Monoclinic VMoGe4 from first principles

The starting structure is that of MoGe2 (Pnma), with 1/2 of the Mo replaced by V in one ordered arrangement.

Method
Structure relaxed by PBEsol in the program GPAW. Relaxed separately: the machine-learned potential PET-MAD-S 1.6.

Computing times, on virtual CPUs of a shared server
Method | k-points | One run
PBEsol (GPAW) | 5×9×4 | 95 s on 8 CPUs
PET-MAD-S 1.6 | n/a | under 1 s on 1 CPU
One run is the wall time to compute the 12-atom cell from scratch, at fixed geometry with those k-points, plus any analysis of its bands, orbitals and charges, which differs between methods.

The density of states is a broadened average over interpolated bands, and can be 20% or more from the value at the Fermi level itself.

Properties
Property | PBEsol | PET-MAD-S 1.6
Formation energy (eV/atom) | −0.238 | −0.136
Volume per atom (Å³) | 15.22 | 15.32
Bulk modulus (GPa) | n/a | 151
Density of states within 0.4 eV of E_F (states/eV per atom) | 0.43 | n/a

It has no band gap in PBEsol, and the states at the Fermi level are mainly V d and Mo d.

Stability
At 0 K, PET-MAD-S 1.6 finds no imaginary vibration in a supercell of 24 atoms.

Structure
data_VMoGe4
_symmetry_space_group_name_H-M 'P21/m'
_symmetry_Int_Tables_number 11
_cell_length_a 6.304
_cell_length_b 3.396
_cell_length_c 8.534
_cell_angle_alpha 90
_cell_angle_beta 90.06
_cell_angle_gamma 90
loop_
_atom_site_label
_atom_site_fract_x
_atom_site_fract_y
_atom_site_fract_z
V1 0.2517 0.75 0.3289
Ge1 0.0616 0.75 0.6326
Ge2 0.4347 0.25 0.137
Ge3 0.3649 0.25 0.5408
Ge4 0.1371 0.75 0.0467
Mo1 0.2485 0.25 0.8283